Computed properties of Ti2RuNi2Si5 (I4mm)

This crystal was built from Ti2RuNi2Al5 (P4/mmm; itself made from NiAl by substitution) by replacing Al by Si, then rearranging the Ni and Ru atoms into a pattern of space group I4mm.

How was it computed?
We optimised the atoms and lattice with plane-wave r2SCAN in our DFT code, keeping the symmetry. We then ran the hybrid HSE06 (our DFT code) on the result.

Computing times, on virtual CPUs of a shared AMD EPYC server
Method | k-points | One run
r2SCAN (our DFT code) | 8×8×8 | 2.6 min on 2 CPUs
r2SCAN (VASP) | 8×8×8 | not given
v2-sregTM (VASP) | 8×8×8 | not given
r2SCAN+rVV10 (our DFT code) | 8×8×8 | 90 s on 2 CPUs
HSE06 (our DFT code) | 8×8×8 | 3.5 min on 16 CPUs
HSEsol (our DFT code) | 8×8×8 | 2.8 min on 16 CPUs
One run is the wall time to compute the 20-atom cell from scratch, at fixed geometry with those k-points, plus any analysis of its bands, orbitals and charges, which differs between methods.

The properties listed below are for a state with no moment on Ni. HSE06 tends to make a metal's bands too wide and its moments too large, so a GGA is often nearer to measurement. The density of states is a broadened average over interpolated bands, and can be 20% or more from the value at the Fermi level itself.

Where are the atoms?
data_Ti2RuNi2Si5
_symmetry_space_group_name_H-M 'I4mm'
_symmetry_Int_Tables_number 107
_cell_length_a 3.831
_cell_length_b 3.831
_cell_length_c 34.604
_cell_angle_alpha 90
_cell_angle_beta 90
_cell_angle_gamma 90
loop_
_atom_site_label
_atom_site_fract_x
_atom_site_fract_y
_atom_site_fract_z
Si1 0 0.5 0.3625
Si2 0 0.5 0.449
Si3 0 0.5 0.0455
Si4 0 0.5 0.1407
Si5 0 0.5 0.2518
Ti1 0 0 0.3088
Ti2 0 0 0.8055
Ti3 0 0 0.1948
Ti4 0 0 0.6977
Ni1 0 0 0.4029
Ni2 0 0 0.907
Ni3 0 0 0.1021
Ru1 0 0 0.5869
Ru2 0 0 0.9892
Ni4 0 0 0.506

What is known of its stability?
At 0 K, PBEsol in our DFT code finds no imaginary vibration at the zone centre, though the machine-learned potential SevenNet-l3i5 finds it unstable, with imaginary vibration at the zone centre (down to 60i cm⁻¹). In r2SCAN another ordering, of space group P4mm, lies 12 meV/atom lower.

What does the calculation predict?
Formation energy (eV/atom): r2SCAN gives −0.414
Volume per atom (Å³): r2SCAN gives 12.70
Density of states within 0.4 eV of E_F (states/eV per atom): r2SCAN gives 0.45, HSE06 gives 0.33

It has no band gap in r2SCAN. It has none in HSE06 or HSEsol either.